Computed properties of Zr2Sn3Al3 (P-4m2)

Zr2Sn3Al3 was modelled from Zr2In3Al3 (P-4m2; itself made from LiAl3 by substitution) by replacing In by Sn.

Structure relaxed by PBE in the program GPAW. Relaxed separately: the machine-learned potential PET-OMAD-S and LDA (VASP).

Computing times, on virtual CPUs of a shared server
Method | k-points | One run
PBE (GPAW) | 9×9×5 | 2.4 min on 2 CPUs
LDA (VASP) | 9×9×5 | not given
r2SCAN (VASP) | 9×9×5 | not given
PET-OMAD-S | n/a | under 1 s on 1 CPU
One run is the wall time to compute the 8-atom cell from scratch, at fixed geometry with those k-points, plus any analysis of its bands, orbitals and charges, which differs between methods.

A machine-learned potential finds that this structure, once disturbed, distorts and gains at least 28 meV per atom. The density of states is a broadened average over interpolated bands, and can be 20% or more from the value at the Fermi level itself.

The crystal is tetragonal (P-4m2). Its primitive cell in extended XYZ format, in Å:
8
Lattice="0 3.0448 -3.0448 0 3.0448 3.0448 8.9371 0 0" pbc="T T T"
Al 2.331 1.522 1.522
Al 6.606 1.522 -1.522
Al 4.469 3.045 0
Zr 0 0 0
Zr 4.469 0 0
Sn 2.314 1.522 -1.522
Sn 0 3.045 0
Sn 6.623 1.522 1.522

At 0 K, PET-OMAD-S finds it unstable, with imaginary vibration at the zone centre (down to 38i cm⁻¹).

Method | Formation energy (eV/atom) | Volume per atom (Å³) | Density of states at E_F (states/eV per atom)
PBE | −0.193 | 20.71 | 0.53
PET-OMAD-S | −0.270 | 19.92 | n/a
LDA | −0.262 | 19.63 | 0.54

It has no band gap in PBE.